Relaxed structures: RuB2

Biaxial strain was applied to RuB2 in the (100) plane. Positive strain is tensile. The atoms and the rest of the lattice relaxed, so that the only stress is the imposed one.

RuB2 (Pmmn), relaxed in vdW-DF-cx (VASP):
{"group": "Pmmn", "origin": 2, "cell": {"a": 2.858, "b": 4.645, "c": 4.041}, "sites": [["B", "4e", 0.25, 0.0543, 0.6381], ["Ru", "2a", 0.25, 0.25, 0.1511]]}

RuB2 (Pmmn), relaxed in rev-vdW-DF2 (CP2K):
{"group": "Pmmn", "origin": 2, "cell": {"a": 2.868, "b": 4.656, "c": 4.059}, "sites": [["B", "4e", 0.25, 0.0553, 0.6369], ["Ru", "2a", 0.25, 0.25, 0.1516]]}

RuB2 (Pmmn), -1% biaxial strain in the (100) plane, relaxed in r2SCAN (our DFT code):
{"group": "Pmmn", "origin": 2, "cell": {"a": 2.89, "b": 4.596, "c": 3.998}, "sites": [["B", "4e", 0.25, 0.0522, 0.6368], ["Ru", "2a", 0.25, 0.25, 0.1513]]}

RuB2 (Pmmn), -1% biaxial strain in the (100) plane, relaxed in PBEsol (our DFT code):
{"group": "Pmmn", "origin": 2, "cell": {"a": 2.872, "b": 4.579, "c": 3.984}, "sites": [["B", "4e", 0.25, 0.0519, 0.6366], ["Ru", "2a", 0.25, 0.25, 0.1494]]}

RuB2 (Pmmn), -1% biaxial strain in the (100) plane, relaxed in vdW-DF-cx (VASP):
{"group": "Pmmn", "origin": 2, "cell": {"a": 2.881, "b": 4.598, "c": 4.0}, "sites": [["B", "4e", 0.25, 0.0523, 0.6373], ["Ru", "2a", 0.25, 0.25, 0.1492]]}

RuB2 (Pmmn), -1% biaxial strain in the (100) plane, relaxed in vdW-DF3-opt1 (Quantum ESPRESSO):
{"group": "Pmmn", "origin": 2, "cell": {"a": 2.884, "b": 4.599, "c": 3.999}, "sites": [["B", "4e", 0.25, 0.0524, 0.6369], ["Ru", "2a", 0.25, 0.25, 0.1496]]}

RuB2 (Pmmn), -1% biaxial strain in the (100) plane, relaxed in r2SCAN+SOC (our DFT code):
{"group": "Pmmn", "origin": 2, "cell": {"a": 2.89, "b": 4.596, "c": 3.998}, "sites": [["B", "4e", 0.25, 0.0522, 0.6367], ["Ru", "2a", 0.25, 0.25, 0.1512]]}

RuB2 (Pmmn), -1% biaxial strain in the (100) plane, relaxed in HSE06 (our DFT code):
{"group": "Pmmn", "origin": 2, "cell": {"a": 2.867, "b": 4.575, "c": 3.984}, "sites": [["B", "4e", 0.25, 0.0517, 0.638], ["Ru", "2a", 0.25, 0.25, 0.1513]]}

RuB2 (Pmmn), -1% biaxial strain in the (100) plane, relaxed in HISS (our DFT code):
{"group": "Pmmn", "origin": 2, "cell": {"a": 2.853, "b": 4.556, "c": 3.976}, "sites": [["B", "4e", 0.25, 0.0521, 0.638], ["Ru", "2a", 0.25, 0.25, 0.1514]]}

RuB2 (Pmmn), -0.5% biaxial strain in the (100) plane, relaxed in r2SCAN (our DFT code):
{"group": "Pmmn", "origin": 2, "cell": {"a": 2.879, "b": 4.619, "c": 4.018}, "sites": [["B", "4e", 0.25, 0.0532, 0.6371], ["Ru", "2a", 0.25, 0.25, 0.1524]]}

RuB2 (Pmmn), -0.5% biaxial strain in the (100) plane, relaxed in PBEsol (our DFT code):
{"group": "Pmmn", "origin": 2, "cell": {"a": 2.861, "b": 4.602, "c": 4.004}, "sites": [["B", "4e", 0.25, 0.053, 0.6371], ["Ru", "2a", 0.25, 0.25, 0.1505]]}

RuB2 (Pmmn), -0.5% biaxial strain in the (100) plane, relaxed in vdW-DF-cx (VASP):
{"group": "Pmmn", "origin": 2, "cell": {"a": 2.869, "b": 4.622, "c": 4.02}, "sites": [["B", "4e", 0.25, 0.0534, 0.6377], ["Ru", "2a", 0.25, 0.25, 0.1501]]}

RuB2 (Pmmn), -0.5% biaxial strain in the (100) plane, relaxed in vdW-DF3-opt1 (Quantum ESPRESSO):
{"group": "Pmmn", "origin": 2, "cell": {"a": 2.872, "b": 4.622, "c": 4.02}, "sites": [["B", "4e", 0.25, 0.0535, 0.6373], ["Ru", "2a", 0.25, 0.25, 0.1506]]}

RuB2 (Pmmn), -0.5% biaxial strain in the (100) plane, relaxed in r2SCAN+SOC (our DFT code):
{"group": "Pmmn", "origin": 2, "cell": {"a": 2.879, "b": 4.62, "c": 4.018}, "sites": [["B", "4e", 0.25, 0.0532, 0.6371], ["Ru", "2a", 0.25, 0.25, 0.1523]]}

RuB2 (Pmmn), -0.5% biaxial strain in the (100) plane, relaxed in HSE06 (our DFT code):
{"group": "Pmmn", "origin": 2, "cell": {"a": 2.854, "b": 4.598, "c": 4.004}, "sites": [["B", "4e", 0.25, 0.0528, 0.6385], ["Ru", "2a", 0.25, 0.25, 0.1524]]}

RuB2 (Pmmn), -0.5% biaxial strain in the (100) plane, relaxed in HISS (our DFT code):
{"group": "Pmmn", "origin": 2, "cell": {"a": 2.841, "b": 4.579, "c": 3.996}, "sites": [["B", "4e", 0.25, 0.0533, 0.6385], ["Ru", "2a", 0.25, 0.25, 0.1526]]}

RuB2 (Pmmn), +0.5% biaxial strain in the (100) plane, relaxed in r2SCAN (our DFT code):
{"group": "Pmmn", "origin": 2, "cell": {"a": 2.858, "b": 4.666, "c": 4.059}, "sites": [["B", "4e", 0.25, 0.055, 0.6378], ["Ru", "2a", 0.25, 0.25, 0.1544]]}

RuB2 (Pmmn), +0.5% biaxial strain in the (100) plane, relaxed in PBEsol (our DFT code):
{"group": "Pmmn", "origin": 2, "cell": {"a": 2.839, "b": 4.648, "c": 4.044}, "sites": [["B", "4e", 0.25, 0.0548, 0.6378], ["Ru", "2a", 0.25, 0.25, 0.1522]]}

RuB2 (Pmmn), +0.5% biaxial strain in the (100) plane, relaxed in vdW-DF-cx (VASP):
{"group": "Pmmn", "origin": 2, "cell": {"a": 2.848, "b": 4.668, "c": 4.061}, "sites": [["B", "4e", 0.25, 0.0552, 0.6385], ["Ru", "2a", 0.25, 0.25, 0.152]]}

RuB2 (Pmmn), +0.5% biaxial strain in the (100) plane, relaxed in vdW-DF3-opt1 (Quantum ESPRESSO):
{"group": "Pmmn", "origin": 2, "cell": {"a": 2.852, "b": 4.668, "c": 4.06}, "sites": [["B", "4e", 0.25, 0.0553, 0.6381], ["Ru", "2a", 0.25, 0.25, 0.1525]]}

RuB2 (Pmmn), +0.5% biaxial strain in the (100) plane, relaxed in r2SCAN+SOC (our DFT code):
{"group": "Pmmn", "origin": 2, "cell": {"a": 2.859, "b": 4.666, "c": 4.058}, "sites": [["B", "4e", 0.25, 0.0549, 0.6378], ["Ru", "2a", 0.25, 0.25, 0.1543]]}

RuB2 (Pmmn), +0.5% biaxial strain in the (100) plane, relaxed in HSE06 (our DFT code):
{"group": "Pmmn", "origin": 2, "cell": {"a": 2.834, "b": 4.644, "c": 4.044}, "sites": [["B", "4e", 0.25, 0.0548, 0.6394], ["Ru", "2a", 0.25, 0.25, 0.1545]]}

RuB2 (Pmmn), +0.5% biaxial strain in the (100) plane, relaxed in HISS (our DFT code):
{"group": "Pmmn", "origin": 2, "cell": {"a": 2.82, "b": 4.625, "c": 4.037}, "sites": [["B", "4e", 0.25, 0.0552, 0.6393], ["Ru", "2a", 0.25, 0.25, 0.1547]]}

RuB2 (Pmmn), +1% biaxial strain in the (100) plane, relaxed in r2SCAN (our DFT code):
{"group": "Pmmn", "origin": 2, "cell": {"a": 2.85, "b": 4.689, "c": 4.079}, "sites": [["B", "4e", 0.25, 0.0557, 0.6381], ["Ru", "2a", 0.25, 0.25, 0.1554]]}

RuB2 (Pmmn), +1% biaxial strain in the (100) plane, relaxed in PBEsol (our DFT code):
{"group": "Pmmn", "origin": 2, "cell": {"a": 2.831, "b": 4.672, "c": 4.064}, "sites": [["B", "4e", 0.25, 0.0556, 0.6381], ["Ru", "2a", 0.25, 0.25, 0.1532]]}

RuB2 (Pmmn), +1% biaxial strain in the (100) plane, relaxed in vdW-DF-cx (VASP):
{"group": "Pmmn", "origin": 2, "cell": {"a": 2.839, "b": 4.691, "c": 4.081}, "sites": [["B", "4e", 0.25, 0.056, 0.6389], ["Ru", "2a", 0.25, 0.25, 0.153]]}

RuB2 (Pmmn), +1% biaxial strain in the (100) plane, relaxed in vdW-DF3-opt1 (Quantum ESPRESSO):
{"group": "Pmmn", "origin": 2, "cell": {"a": 2.843, "b": 4.692, "c": 4.08}, "sites": [["B", "4e", 0.25, 0.0561, 0.6384], ["Ru", "2a", 0.25, 0.25, 0.1535]]}

RuB2 (Pmmn), +1% biaxial strain in the (100) plane, relaxed in r2SCAN+SOC (our DFT code):
{"group": "Pmmn", "origin": 2, "cell": {"a": 2.85, "b": 4.689, "c": 4.079}, "sites": [["B", "4e", 0.25, 0.0557, 0.6381], ["Ru", "2a", 0.25, 0.25, 0.1553]]}

RuB2 (Pmmn), +1% biaxial strain in the (100) plane, relaxed in HSE06 (our DFT code):
{"group": "Pmmn", "origin": 2, "cell": {"a": 2.825, "b": 4.667, "c": 4.065}, "sites": [["B", "4e", 0.25, 0.0556, 0.6397], ["Ru", "2a", 0.25, 0.25, 0.1555]]}

RuB2 (Pmmn), +1% biaxial strain in the (100) plane, relaxed in HISS (our DFT code):
{"group": "Pmmn", "origin": 2, "cell": {"a": 2.812, "b": 4.648, "c": 4.057}, "sites": [["B", "4e", 0.25, 0.056, 0.6397], ["Ru", "2a", 0.25, 0.25, 0.1557]]}

RuB2 (Pmmn), +1% biaxial strain in the (100) plane, relaxed in rev-vdW-DF2 (CP2K):
{"group": "Pmmn", "origin": 2, "cell": {"a": 2.85, "b": 4.703, "c": 4.099}, "sites": [["B", "4e", 0.25, 0.0569, 0.6376], ["Ru", "2a", 0.25, 0.25, 0.1536]]}

RuB2 (Pmmn), +1% biaxial strain in the (100) plane, other dimensions held, relaxed in r2SCAN (our DFT code):
{"group": "Pmmn", "origin": 2, "cell": {"a": 2.868, "b": 4.689, "c": 4.079}, "sites": [["B", "4e", 0.25, 0.0551, 0.638], ["Ru", "2a", 0.25, 0.25, 0.1556]]}

RuB2 (Pmmn), +1% biaxial strain in the (100) plane, other dimensions held, relaxed in PBEsol (our DFT code):
{"group": "Pmmn", "origin": 2, "cell": {"a": 2.85, "b": 4.672, "c": 4.064}, "sites": [["B", "4e", 0.25, 0.0549, 0.638], ["Ru", "2a", 0.25, 0.25, 0.1534]]}

RuB2 (Pmmn), +1% biaxial strain in the (100) plane, other dimensions held, relaxed in vdW-DF-cx (VASP):
{"group": "Pmmn", "origin": 2, "cell": {"a": 2.858, "b": 4.691, "c": 4.081}, "sites": [["B", "4e", 0.25, 0.0553, 0.6387], ["Ru", "2a", 0.25, 0.25, 0.1531]]}

RuB2 (Pmmn), +1% biaxial strain in the (100) plane, other dimensions held, relaxed in vdW-DF3-opt1 (Quantum ESPRESSO):
{"group": "Pmmn", "origin": 2, "cell": {"a": 2.862, "b": 4.692, "c": 4.08}, "sites": [["B", "4e", 0.25, 0.0555, 0.6383], ["Ru", "2a", 0.25, 0.25, 0.1536]]}

RuB2 (Pmmn), +1% biaxial strain in the (100) plane, other dimensions held, relaxed in r2SCAN+SOC (our DFT code):
{"group": "Pmmn", "origin": 2, "cell": {"a": 2.868, "b": 4.689, "c": 4.079}, "sites": [["B", "4e", 0.25, 0.0551, 0.6379], ["Ru", "2a", 0.25, 0.25, 0.1555]]}

RuB2 (Pmmn), +1% biaxial strain in the (100) plane, other dimensions held, relaxed in HSE06 (our DFT code):
{"group": "Pmmn", "origin": 2, "cell": {"a": 2.844, "b": 4.667, "c": 4.065}, "sites": [["B", "4e", 0.25, 0.0549, 0.6396], ["Ru", "2a", 0.25, 0.25, 0.1556]]}

RuB2 (Pmmn), +1% biaxial strain in the (100) plane, other dimensions held, relaxed in HISS (our DFT code):
{"group": "Pmmn", "origin": 2, "cell": {"a": 2.83, "b": 4.648, "c": 4.057}, "sites": [["B", "4e", 0.25, 0.0553, 0.6395], ["Ru", "2a", 0.25, 0.25, 0.1558]]}
